Relaxed structures: Ta2Se

In Ta2Se, one Se atom in 8 was replaced by P or Cl. All runs used one cell of 24 atoms, in which the atoms and the lattice relaxed.

Ta2Se (P4/nmm), relaxed in SCAN+rVV10 (VASP):
{"group": "P4/nmm", "origin": 2, "cell": {"a": 3.354, "c": 10.01}, "sites": [["Se", "2c", 0.25, 0.25, 0.358], ["Ta", "2c", 0.25, 0.25, 0.0751], ["Ta", "2c", 0.25, 0.25, 0.7638]]}

P substituting for Se in Ta2Se (P4/nmm), 1 in 8, relaxed in r2SCAN+D3(BJ) (VASP):
{"group": "I4mm", "cell": {"a": 6.717, "c": 19.595}, "sites": [["P", "2a", 0, 0, 0.1747], ["Se", "2a", 0, 0, 0.6832], ["Se", "4b", 0, 0.5, 0.1845], ["Se", "8c", 0.2493, 0.2493, 0.3162], ["Ta", "2a", 0, 0, 0.0379], ["Ta", "2a", 0, 0, 0.378], ["Ta", "2a", 0, 0, 0.5399], ["Ta", "2a", 0, 0, 0.877], ["Ta", "4b", 0, 0.5, 0.0394], ["Ta", "4b", 0, 0.5, 0.3776], ["Ta", "8c", 0.246, 0.246, 0.1242], ["Ta", "8c", 0.2495, 0.2495, 0.4611]]}

P substituting for Se in Ta2Se (P4/nmm), 1 in 8, relaxed in rev-vdW-DF2 (VASP):
{"group": "I4mm", "cell": {"a": 6.743, "c": 19.604}, "sites": [["P", "2a", 0, 0, 0.1756], ["Se", "2a", 0, 0, 0.6839], ["Se", "4b", 0, 0.5, 0.1855], ["Se", "8c", 0.2492, 0.2492, 0.3153], ["Ta", "2a", 0, 0, 0.0376], ["Ta", "2a", 0, 0, 0.3786], ["Ta", "2a", 0, 0, 0.5396], ["Ta", "2a", 0, 0, 0.8774], ["Ta", "4b", 0, 0.5, 0.0392], ["Ta", "4b", 0, 0.5, 0.378], ["Ta", "8c", 0.2461, 0.2461, 0.1238], ["Ta", "8c", 0.2495, 0.2495, 0.4614]]}

P substituting for Se in Ta2Se (P4/nmm), 1 in 8, relaxed in SCAN+rVV10 (VASP):
{"group": "I4mm", "cell": {"a": 6.693, "c": 19.811}, "sites": [["P", "2a", 0, 0, 0.1717], ["Se", "2a", 0, 0, 0.6807], ["Se", "4b", 0, 0.5, 0.1821], ["Se", "8c", 0.2494, 0.2494, 0.3188], ["Ta", "2a", 0, 0, 0.0367], ["Ta", "2a", 0, 0, 0.3812], ["Ta", "2a", 0, 0, 0.539], ["Ta", "2a", 0, 0, 0.8797], ["Ta", "4b", 0, 0.5, 0.0386], ["Ta", "4b", 0, 0.5, 0.3804], ["Ta", "8c", 0.2463, 0.2463, 0.1214], ["Ta", "8c", 0.2495, 0.2495, 0.462]]}

Cl substituting for Se in Ta2Se (P4/nmm), 1 in 8, relaxed in r2SCAN+D3(BJ) (VASP):
{"group": "I4mm", "cell": {"a": 6.728, "c": 19.877}, "sites": [["Cl", "2a", 0, 0, 0.1794], ["Se", "2a", 0, 0, 0.6819], ["Se", "4b", 0, 0.5, 0.1809], ["Se", "8c", 0.2492, 0.2492, 0.3191], ["Ta", "2a", 0, 0, 0.0392], ["Ta", "2a", 0, 0, 0.3796], ["Ta", "2a", 0, 0, 0.5387], ["Ta", "2a", 0, 0, 0.8806], ["Ta", "4b", 0, 0.5, 0.0385], ["Ta", "4b", 0, 0.5, 0.38], ["Ta", "8c", 0.2473, 0.2473, 0.6194], ["Ta", "8c", 0.2494, 0.2494, 0.962]]}

Cl substituting for Se in Ta2Se (P4/nmm), 1 in 8, relaxed in rev-vdW-DF2 (VASP):
{"group": "I4mm", "cell": {"a": 6.746, "c": 20.01}, "sites": [["Cl", "2a", 0, 0, 0.1821], ["Se", "2a", 0, 0, 0.6818], ["Se", "4b", 0, 0.5, 0.181], ["Se", "8c", 0.2495, 0.2495, 0.3188], ["Ta", "2a", 0, 0, 0.0387], ["Ta", "2a", 0, 0, 0.3802], ["Ta", "2a", 0, 0, 0.5381], ["Ta", "2a", 0, 0, 0.882], ["Ta", "4b", 0, 0.5, 0.0379], ["Ta", "4b", 0, 0.5, 0.381], ["Ta", "8c", 0.2486, 0.2486, 0.6182], ["Ta", "8c", 0.2497, 0.2497, 0.9623]]}

Cl substituting for Se in Ta2Se (P4/nmm), 1 in 8, relaxed in SCAN+rVV10 (VASP):
{"group": "I4mm", "cell": {"a": 6.702, "c": 20.104}, "sites": [["Cl", "2a", 0, 0, 0.1786], ["Se", "2a", 0, 0, 0.6795], ["Se", "4b", 0, 0.5, 0.1781], ["Se", "8c", 0.2494, 0.2494, 0.3216], ["Ta", "2a", 0, 0, 0.0386], ["Ta", "2a", 0, 0, 0.3818], ["Ta", "2a", 0, 0, 0.5378], ["Ta", "2a", 0, 0, 0.8838], ["Ta", "4b", 0, 0.5, 0.0375], ["Ta", "4b", 0, 0.5, 0.3827], ["Ta", "8c", 0.247, 0.247, 0.6165], ["Ta", "8c", 0.2494, 0.2494, 0.9628]]}
